Computed properties of Ag2MgSiS2Se2 (C2)

This crystal was modelled from Ag2HgSiS2Se2 (C2) by replacing Hg by Mg.

Method
We optimised the atoms and lattice with plane-wave r2SCAN in VASP, keeping the symmetry. We then ran the hybrid HSE06 (VASP) on the result. For comparison we relaxed it with PBEsol (VASP).

Computing times, on virtual CPUs of a shared Intel Xeon server
Method | k-points | One run
r2SCAN (VASP) | 8×8×8 | not given
r2SCAN (GPAW) | 8×8×8 | 8.6 min on 8 CPUs
PBEsol (VASP) | 8×8×8 | not given
SCAN0 (VASP) | 4×4×4 | not given
HSE06 (VASP) | 8×8×8 | not given
One run is the wall time to compute the 8-atom cell from scratch, at fixed geometry with those k-points, plus any analysis of its bands, orbitals and charges, which differs between methods. HSE06 (VASP) takes its exact exchange from every second k-point along each axis.

The formation energy's elemental references include the S8 molecule.

Properties
Property | r2SCAN | HSE06 | PBEsol
Band gap (eV) | 1.61 | 2.23 | 1.10
Formation energy (eV/atom) | −0.684 | n/a | −0.559
Volume per atom (Å³) | 23.25 | n/a | 22.72
Harmonic-mean electron mass (m_e) | 0.213 | n/a | 0.169
Harmonic-mean hole mass (m_e) | 1.19 | n/a | n/a

In r2SCAN the gap is indirect; the valence edge is mainly Se p, Ag d and S p. SCAN0 typically makes a semiconductor's gap 0.7 eV too wide. The hybrid SCAN0 in the program VASP disagrees on the band gap, giving 3.10 eV.

Stability
At 0 K, the machine-learned potential PET-MAD-S 1.6 finds no imaginary vibration in a supercell of 64 atoms.

Structure
Monoclinic, C2 (No. 5), with a = 13.079 Å, b = 5.593 Å, c = 5.608 Å, β = 115.0°
Si 2b (0, 0.017, 1/2)
S 4c (0.1043, 0.233, 0.378)
Se 4c (0.3833, 0.283, 0.160)
Ag 4c (0.2500, 0.001, 0.288)
Mg 2a (0, 0.500, 0)

Mg has 2 S at 2.48 and 2 Se at 2.60 Å; Si has 2 S at 2.14 and 2 Se at 2.29 Å; Ag has 2 S at 2.53 and 2 Se at 2.66 to 2.67 Å.